Relaxed structures: PbSrZrSnO6

In PbSrZrSnO6, every Zr atom was replaced by Ti or Hf. Each began in the structure of PbSrZrSnO6, and the atoms and the lattice relaxed within its symmetry.

PbSrZrSnO6 (P4/mmm), unstable to distortion according to a learned potential, relaxed in vdW-DF-C09 (SIESTA):
{"group": "P4/mmm", "cell": {"a": 4.131, "c": 16.444}, "sites": [["O", "1a", 0, 0, 0], ["O", "1b", 0, 0, 0.5], ["O", "2g", 0, 0, 0.2518], ["O", "4i", 0, 0.5, 0.1216], ["O", "4i", 0, 0.5, 0.3777], ["Pb", "2h", 0.5, 0.5, 0.2527], ["Sn", "2g", 0, 0, 0.3757], ["Sr", "1c", 0.5, 0.5, 0], ["Sr", "1d", 0.5, 0.5, 0.5], ["Zr", "2g", 0, 0, 0.125]]}

PbSrTiSnO6 (P4/mmm), unstable to distortion according to a learned potential, relaxed in vdW-DF-C09 (SIESTA):
{"group": "P4/mmm", "cell": {"a": 4.019, "c": 15.999}, "sites": [["O", "1a", 0, 0, 0], ["O", "1b", 0, 0, 0.5], ["O", "2g", 0, 0, 0.2399], ["O", "4i", 0, 0.5, 0.1178], ["O", "4i", 0, 0.5, 0.3731], ["Pb", "2h", 0.5, 0.5, 0.2402], ["Sn", "2g", 0, 0, 0.3708], ["Sr", "1c", 0.5, 0.5, 0], ["Sr", "1d", 0.5, 0.5, 0.5], ["Ti", "2g", 0, 0, 0.1199]]}

PbSrHfSnO6 (P4/mmm), unstable to distortion according to a learned potential, relaxed in vdW-DF-C09 (SIESTA):
{"group": "P4/mmm", "cell": {"a": 4.114, "c": 16.392}, "sites": [["Hf", "2g", 0, 0, 0.1244], ["O", "1a", 0, 0, 0], ["O", "1b", 0, 0, 0.5], ["O", "2g", 0, 0, 0.2504], ["O", "4i", 0, 0.5, 0.1215], ["O", "4i", 0, 0.5, 0.3772], ["Pb", "2h", 0.5, 0.5, 0.2515], ["Sn", "2g", 0, 0, 0.3751], ["Sr", "1c", 0.5, 0.5, 0], ["Sr", "1d", 0.5, 0.5, 0.5]]}

PbSrTiSnO6 (P4/mmm), held on the lattice of PbSrZrSnO6, relaxed in PBEsol (VASP):
{"group": "P4/mmm", "cell": {"a": 4.113, "c": 16.357}, "sites": [["O", "1a", 0, 0, 0], ["O", "1b", 0, 0, 0.5], ["O", "2g", 0, 0, 0.2397], ["O", "4i", 0, 0.5, 0.1185], ["O", "4i", 0, 0.5, 0.3721], ["Pb", "2h", 0.5, 0.5, 0.2383], ["Sn", "2g", 0, 0, 0.3707], ["Sr", "1c", 0.5, 0.5, 0], ["Sr", "1d", 0.5, 0.5, 0.5], ["Ti", "2g", 0, 0, 0.1204]]}

PbSrTiSnO6 (P4/mmm), held on the lattice of PbSrZrSnO6, relaxed in vdW-DF-C09 (SIESTA):
{"group": "P4/mmm", "cell": {"a": 4.131, "c": 16.444}, "sites": [["O", "1a", 0, 0, 0], ["O", "1b", 0, 0, 0.5], ["O", "2g", 0, 0, 0.2382], ["O", "4i", 0, 0.5, 0.1174], ["O", "4i", 0, 0.5, 0.3723], ["Pb", "2h", 0.5, 0.5, 0.2376], ["Sn", "2g", 0, 0, 0.3703], ["Sr", "1c", 0.5, 0.5, 0], ["Sr", "1d", 0.5, 0.5, 0.5], ["Ti", "2g", 0, 0, 0.1195]]}
